Relaxed structures: GeSb2S4

One point defect at a time was put into GeSb2S4: Ge-on-Sb antisite (site 2 of 2); Sb interstitial. The perfect cell has 28 atoms. Its lattice was held, and the atoms relaxed.

A neutral Sb interstitial in GeSb2S4 (R3m), 28-atom cell, relaxed in rev-vdW-DF2 (VASP):
29
Lattice="7.7278 0 0 3.8639 6.6924 0 -3.8639 -2.2308 12.5749" pbc="T T T"
S 1.801 1.146 1.461
S 7.67 4.365 1.461
S 5.731 1.099 1.687
S 3.656 4.363 1.664
Sb 5.819 5.612 3.219
Sb 7.68 2.225 3.455
Sb 3.736 2.129 3.56
Sb 9.488 5.549 3.56
S 0.014 -0.082 4.717
S 5.713 3.431 4.717
S 1.877 3.336 5.003
S 4.741 0.528 5.42
Sb 2.634 -0.688 6.083
S 3.88 4.492 7.768
S 1.895 1.147 7.891
S 7.718 4.447 7.891
S 5.858 1.173 7.986
Ge -1.85 -1.108 9.04
Ge 3.893 2.33 9.04
Ge -0.05 2.224 9.082
Ge 1.827 -1.154 9.183
S -0.048 -0.048 10.888
S 5.712 3.361 10.888
S 3.744 -0.048 10.97
S 1.888 3.343 10.99
Sb 3.801 4.447 12.417
Sb 1.871 1.075 12.48
Sb 5.754 1.113 12.467
Sb 7.643 4.461 12.48
